Relaxed structures: BaTeO4

Films of BaTeO4 with (001) faces were cut to different thicknesses. Each has the bulk's composition, and bare surfaces. The in-plane lattice was held at the bulk's, and all atoms relaxed.

BaTeO4 (P21/c), relaxed in HSE06:
{"group": "P2_1/c", "cell": {"a": 5.968, "b": 5.062, "c": 14.815, "beta": 113.18}, "sites": [["Ba", "4e", 0.1625, 0.7381, 0.6645], ["O", "4e", 0.1304, 0.6431, 0.8428], ["O", "4e", 0.2866, 0.0715, 0.9619], ["O", "4e", 0.3725, 0.5725, 0.0431], ["O", "4e", 0.4647, 0.1405, 0.1619], ["Te", "4e", 0.4305, 0.7498, 0.9336]]}

The (001) surface of BaTeO4 (P21/c), 6.8 Å film, relaxed in HSE06:
12
Lattice="5.9654 0 0 0 5.0438 0 0 0 17.666" pbc="T T F"
O 1.037 3.148 6.458
Ba 3.174 1.683 6.886
O 4.506 4.304 7.095
Te 0.126 3.795 7.903
O 1.158 0.401 8.014
O 5.148 2.188 8.587
O 1.519 2.856 9.079
O 5.508 4.643 9.652
Te 0.575 1.249 9.763
O 2.16 0.739 10.571
Ba 3.492 3.36 10.78
O 5.63 1.895 11.208

The (001) surface of BaTeO4 (P21/c), 6.8 Å film, relaxed in PBEsol:
12
Lattice="5.9161 0 0 0 5.0557 0 0 0 17.666" pbc="T T F"
O 0.987 3.141 6.418
Ba 3.134 1.714 6.901
O 4.395 4.315 7.112
Te 0.102 3.806 7.89
O 1.146 0.415 7.981
O 5.062 2.194 8.62
O 1.549 2.861 9.046
O 5.465 4.64 9.685
Te 0.593 1.25 9.776
O 2.216 0.741 10.554
Ba 3.477 3.341 10.765
O 5.624 1.914 11.249

The (001) surface of BaTeO4 (P21/c), 6.8 Å film, relaxed in r2SCAN:
12
Lattice="5.9589 0 0 0 5.0494 0 0 0 17.666" pbc="T T F"
O 0.98 3.144 6.428
Ba 3.163 1.7 6.882
O 4.451 4.311 7.128
Te 0.106 3.8 7.9
O 1.142 0.407 7.986
O 5.122 2.189 8.616
O 1.537 2.86 9.05
O 5.517 4.643 9.68
Te 0.594 1.25 9.766
O 2.208 0.738 10.538
Ba 3.496 3.35 10.784
O 5.679 1.906 11.238

The (001) surface of BaTeO4 (P21/c), 13.5 Å film, relaxed in HSE06:
24
Lattice="5.9654 0 0 0 5.0438 0 0 0 24.4206" pbc="T T F"
O 1.085 3.157 6.49
Ba 3.165 1.664 6.869
O 4.545 4.308 7.011
Te 0.111 3.788 7.902
O 1.19 0.375 8.079
O 5.121 2.165 8.521
O 1.448 2.843 9.142
O 5.405 4.649 9.599
Te 0.471 1.25 9.736
O 1.906 0.724 10.788
Ba 3.386 3.472 11.025
O 5.473 1.867 11.175
O 4.526 4.389 13.245
Ba 0.648 0.95 13.396
O 2.128 3.246 13.633
Te 3.563 3.772 14.685
O 4.595 2.127 14.822
O 2.586 0.321 15.279
O 4.878 4.687 15.9
O 2.844 2.897 16.342
Te 3.923 1.267 16.518
O 5.455 1.787 17.41
Ba 0.869 4.186 17.552
O 2.949 0.635 17.93

The (001) surface of BaTeO4 (P21/c), 13.5 Å film, relaxed in PBEsol:
24
Lattice="5.9161 0 0 0 5.0557 0 0 0 24.4206" pbc="T T F"
O 0.957 3.148 6.468
Ba 3.061 1.715 6.914
O 4.362 4.32 7.065
Te 0.023 3.8 7.917
O 1.123 0.386 8.066
O 4.975 2.174 8.595
O 1.432 2.846 9.123
O 5.31 4.649 9.666
Te 0.442 1.251 9.774
O 1.922 0.723 10.798
Ba 3.321 3.428 11.019
O 5.436 1.893 11.249
O 4.481 4.421 13.171
Ba 0.679 0.9 13.401
O 2.079 3.251 13.622
Te 3.559 3.779 14.647
O 4.607 2.121 14.755
O 2.569 0.318 15.297
O 4.942 4.702 15.826
O 2.877 2.914 16.354
Te 3.978 1.272 16.503
O 5.555 1.792 17.355
Ba 0.94 4.243 17.507
O 3.044 0.62 17.953

The (001) surface of BaTeO4 (P21/c), 13.5 Å film, relaxed in r2SCAN:
24
Lattice="5.9589 0 0 0 5.0494 0 0 0 24.4206" pbc="T T F"
O 0.953 3.15 6.461
Ba 3.093 1.701 6.878
O 4.42 4.318 7.067
Te 0.031 3.795 7.91
O 1.118 0.382 8.051
O 5.038 2.172 8.576
O 1.425 2.846 9.107
O 5.371 4.65 9.647
Te 0.451 1.251 9.75
O 1.932 0.723 10.754
Ba 3.352 3.421 11.007
O 5.5 1.889 11.222
O 4.488 4.414 13.199
Ba 0.678 0.896 13.413
O 2.098 3.248 13.666
Te 3.578 3.776 14.671
O 4.617 2.125 14.774
O 2.605 0.321 15.314
O 4.95 4.696 15.844
O 2.912 2.907 16.37
Te 3.998 1.27 16.511
O 5.569 1.793 17.354
Ba 0.936 4.226 17.543
O 3.077 0.625 17.959

The (001) surface of BaTeO4 (P21/c), 20.3 Å film, relaxed in HSE06:
36
Lattice="5.9654 0 0 0 5.0438 0 0 0 31.1753" pbc="T T F"
O 1.05 3.185 6.49
Ba 3.131 1.695 6.87
O 4.511 4.339 7.012
Te 0.078 3.818 7.902
O 1.156 0.406 8.076
O 5.088 2.196 8.521
O 1.416 2.873 9.142
O 5.374 4.679 9.598
Te 0.439 1.28 9.734
O 1.875 0.754 10.784
Ba 3.363 3.508 11.026
O 5.439 1.892 11.173
O 4.563 4.38 13.275
Ba 0.627 0.991 13.389
O 2.161 3.244 13.581
Te 3.55 3.78 14.687
O 4.615 2.15 14.885
O 2.562 0.347 15.212
O 4.805 4.697 15.964
O 2.752 2.894 16.29
Te 3.817 1.264 16.489
O 5.206 1.799 17.594
Ba 0.774 4.053 17.786
O 2.804 0.664 17.9
O 1.928 3.152 20.002
Ba 4.004 1.536 20.149
O 5.492 4.29 20.391
Te 0.962 3.764 21.442
O 1.993 0.365 21.577
O 5.951 2.17 22.033
O 2.279 2.848 22.654
O 0.245 4.638 23.099
Te 1.324 1.226 23.274
O 2.857 0.705 24.164
Ba 4.236 3.349 24.305
O 0.352 1.859 24.685

The (001) surface of BaTeO4 (P21/c), 20.3 Å film, relaxed in PBEsol:
36
Lattice="5.9161 0 0 0 5.0557 0 0 0 31.1753" pbc="T T F"
O 1.062 3.197 6.468
Ba 3.143 1.743 6.901
O 4.458 4.364 7.038
Te 0.107 3.842 7.908
O 1.211 0.426 8.076
O 5.055 2.212 8.564
O 1.497 2.889 9.133
O 5.371 4.69 9.649
Te 0.499 1.295 9.768
O 1.958 0.774 10.822
Ba 3.368 3.499 11.031
O 5.452 1.927 11.224
O 4.542 4.398 13.248
Ba 0.645 0.976 13.4
O 2.116 3.256 13.551
Te 3.519 3.788 14.671
O 4.606 2.148 14.875
O 2.507 0.349 15.22
O 4.8 4.707 15.956
O 2.701 2.907 16.3
Te 3.787 1.268 16.504
O 5.191 1.799 17.624
Ba 0.745 4.08 17.776
O 2.765 0.657 17.928
O 1.854 3.129 19.952
Ba 3.939 1.557 20.144
O 5.348 4.281 20.353
Te 0.892 3.761 21.407
O 1.935 0.366 21.527
O 5.809 2.166 22.042
O 2.251 2.843 22.612
O 0.179 4.63 23.1
Te 1.283 1.214 23.267
O 2.849 0.691 24.137
Ba 4.164 3.313 24.275
O 0.329 1.858 24.707

The (001) surface of BaTeO4 (P21/c), 20.3 Å film, relaxed in r2SCAN:
36
Lattice="5.9589 0 0 0 5.0494 0 0 0 31.1753" pbc="T T F"
O 0.92 3.187 6.461
Ba 3.056 1.734 6.875
O 4.385 4.354 7.06
Te 5.953 3.831 7.907
O 1.082 0.417 8.052
O 5.001 2.206 8.569
O 1.384 2.882 9.109
O 5.329 4.685 9.641
Te 0.409 1.287 9.747
O 1.885 0.76 10.758
Ba 3.31 3.463 11.012
O 5.447 1.918 11.216
O 4.48 4.404 13.237
Ba 0.617 0.929 13.409
O 2.083 3.248 13.615
Te 3.515 3.783 14.681
O 4.594 2.148 14.847
O 2.529 0.344 15.26
O 4.83 4.706 15.916
O 2.765 2.901 16.328
Te 3.844 1.267 16.494
O 5.276 1.802 17.56
Ba 0.783 4.12 17.767
O 2.879 0.646 17.939
O 1.912 3.131 19.959
Ba 4.049 1.586 20.163
O 5.474 4.29 20.417
Te 0.991 3.763 21.428
O 2.03 0.364 21.534
O 0.016 2.168 22.066
O 2.358 2.843 22.606
O 0.318 4.632 23.124
Te 1.406 1.219 23.268
O 2.974 0.696 24.115
Ba 4.303 3.315 24.301
O 0.48 1.862 24.715
